Relaxed structures: Ta5W4Ru

Films of Ta5W4Ru with (110) faces were cut to different thicknesses. Each has the bulk's composition, and bare surfaces. The in-plane lattice was held at the bulk's, and all atoms relaxed.

The (110) surface of Ta5W4Ru (P4/mmm), 4.5 Å film, relaxed in r2SCAN:
20
Lattice="16.1326 0 0 0 4.5342 0 0 0 15.2556" pbc="T T F"
Ta 0 2.267 6.508
Ta 3.287 2.267 6.532
Ta 12.846 2.267 6.532
W 1.607 0 6.638
W 4.851 0 6.591
W 11.281 0 6.591
W 14.526 0 6.638
Ta 6.475 2.267 6.55
Ta 9.658 2.267 6.55
Ru 8.066 0 6.704
W 1.607 2.267 8.618
Ru 8.066 2.267 8.551
W 14.526 2.267 8.618
Ta 0 0 8.747
Ta 3.287 0 8.724
Ta 6.475 0 8.705
Ta 9.658 0 8.705
Ta 12.846 0 8.724
W 4.851 2.267 8.664
W 11.281 2.267 8.664

The (110) surface of Ta5W4Ru (P4/mmm), 4.5 Å film, relaxed in PBEsol:
20
Lattice="16.0347 0 0 0 4.5112 0 0 0 15.2556" pbc="T T F"
Ta 0 2.256 6.51
Ta 3.259 2.256 6.536
Ta 12.776 2.256 6.536
W 1.596 0 6.642
W 4.817 0 6.598
W 11.218 0 6.598
W 14.439 0 6.642
Ta 6.432 2.256 6.557
Ta 9.603 2.256 6.557
Ru 8.017 0 6.708
Ru 8.017 2.256 8.548
W 1.596 2.256 8.613
W 14.439 2.256 8.613
Ta 0 0 8.746
Ta 3.259 0 8.719
Ta 6.432 0 8.698
Ta 9.603 0 8.698
Ta 12.776 0 8.719
W 4.817 2.256 8.658
W 11.218 2.256 8.658

The (110) surface of Ta5W4Ru (P4/mmm), 6.8 Å film, relaxed in r2SCAN:
30
Lattice="16.1326 0 0 0 4.5342 0 0 0 17.5111" pbc="T T F"
W 1.583 0 6.513
W 4.796 0 6.537
W 11.336 0 6.537
W 14.549 0 6.513
Ta 0 2.267 6.481
Ta 3.214 2.267 6.506
Ta 12.919 2.267 6.506
Ta 6.447 2.267 6.556
Ta 9.685 2.267 6.556
Ru 8.066 0 6.716
Ta 0 0 8.756
Ta 3.249 0 8.756
Ta 6.47 0 8.756
Ta 9.662 0 8.756
Ta 12.884 0 8.756
W 1.614 2.267 8.756
W 4.873 2.267 8.756
Ru 8.066 2.267 8.756
W 11.26 2.267 8.756
W 14.519 2.267 8.756
Ru 8.066 0 10.795
W 1.583 0 10.998
W 4.796 0 10.974
W 11.336 0 10.974
W 14.549 0 10.998
Ta 0 2.267 11.031
Ta 3.214 2.267 11.005
Ta 6.447 2.267 10.955
Ta 9.685 2.267 10.955
Ta 12.919 2.267 11.005

The (110) surface of Ta5W4Ru (P4/mmm), 6.8 Å film, relaxed in PBEsol:
30
Lattice="16.0347 0 0 0 4.5112 0 0 0 17.5111" pbc="T T F"
W 1.574 0 6.533
W 14.461 0 6.533
Ta 0 2.256 6.49
Ta 3.196 2.256 6.516
Ta 12.839 2.256 6.516
W 4.765 0 6.552
W 11.27 0 6.552
Ta 6.411 2.256 6.565
Ta 9.624 2.256 6.565
Ru 8.017 0 6.726
Ta 0 0 8.756
Ta 3.226 0 8.756
Ta 6.429 0 8.756
Ta 9.605 0 8.756
Ta 12.809 0 8.756
W 1.603 2.256 8.756
W 4.841 2.256 8.756
Ru 8.017 2.256 8.756
W 11.194 2.256 8.756
W 14.432 2.256 8.756
Ru 8.017 0 10.785
Ta 6.411 2.256 10.946
Ta 9.624 2.256 10.946
W 1.574 0 10.978
W 4.765 0 10.959
W 11.27 0 10.959
W 14.461 0 10.978
Ta 0 2.256 11.021
Ta 3.196 2.256 10.995
Ta 12.839 2.256 10.995

The (110) surface of Ta5W4Ru (P4/mmm), 9.0 Å film, relaxed in r2SCAN:
40
Lattice="16.1326 0 0 0 4.5342 0 0 0 19.7667" pbc="T T F"
W 1.602 0 6.515
W 4.82 0 6.533
W 11.312 0 6.533
W 14.531 0 6.515
Ta 0 2.267 6.494
Ta 3.241 2.267 6.508
Ta 12.891 2.267 6.508
Ta 6.448 2.267 6.554
Ta 9.685 2.267 6.554
Ru 8.066 0 6.728
Ta 0 0 8.74
Ta 3.247 0 8.735
Ta 6.473 0 8.739
Ta 9.659 0 8.739
Ta 12.885 0 8.735
W 1.615 2.267 8.736
W 4.869 2.267 8.743
W 11.264 2.267 8.743
W 14.518 2.267 8.736
Ru 8.066 2.267 8.803
W 1.615 0 11.031
W 4.869 0 11.023
Ru 8.066 0 10.963
W 11.264 0 11.023
W 14.518 0 11.031
Ta 0 2.267 11.027
Ta 3.247 2.267 11.031
Ta 6.473 2.267 11.028
Ta 9.659 2.267 11.028
Ta 12.885 2.267 11.031
Ru 8.066 2.267 13.039
Ta 6.448 0 13.212
Ta 9.685 0 13.212
W 4.82 2.267 13.234
W 11.312 2.267 13.234
Ta 0 0 13.273
Ta 3.241 0 13.259
Ta 12.891 0 13.259
W 1.602 2.267 13.252
W 14.531 2.267 13.252

The (110) surface of Ta5W4Ru (P4/mmm), 9.0 Å film, relaxed in PBEsol:
40
Lattice="16.0347 0 0 0 4.5112 0 0 0 19.7667" pbc="T T F"
W 1.592 0 6.536
W 14.443 0 6.536
Ta 0 2.256 6.507
Ta 3.223 2.256 6.524
Ta 12.812 2.256 6.524
W 4.793 0 6.554
W 11.241 0 6.554
Ta 6.414 2.256 6.571
Ta 9.621 2.256 6.571
Ru 8.017 0 6.74
Ta 0 0 8.744
Ta 3.226 0 8.742
Ta 6.434 0 8.746
Ta 9.601 0 8.746
Ta 12.808 0 8.742
W 1.604 2.256 8.742
W 14.431 2.256 8.742
W 4.837 2.256 8.75
Ru 8.017 2.256 8.81
W 11.198 2.256 8.75
W 1.604 0 11.025
W 4.837 0 11.017
Ru 8.017 0 10.957
W 11.198 0 11.017
W 14.431 0 11.025
Ta 0 2.256 11.022
Ta 3.226 2.256 11.025
Ta 6.434 2.256 11.021
Ta 9.601 2.256 11.021
Ta 12.808 2.256 11.025
Ru 8.017 2.256 13.027
Ta 3.223 0 13.243
Ta 6.414 0 13.196
Ta 9.621 0 13.196
Ta 12.812 0 13.243
W 1.592 2.256 13.231
W 4.793 2.256 13.213
W 11.241 2.256 13.213
W 14.443 2.256 13.231
Ta 0 0 13.26
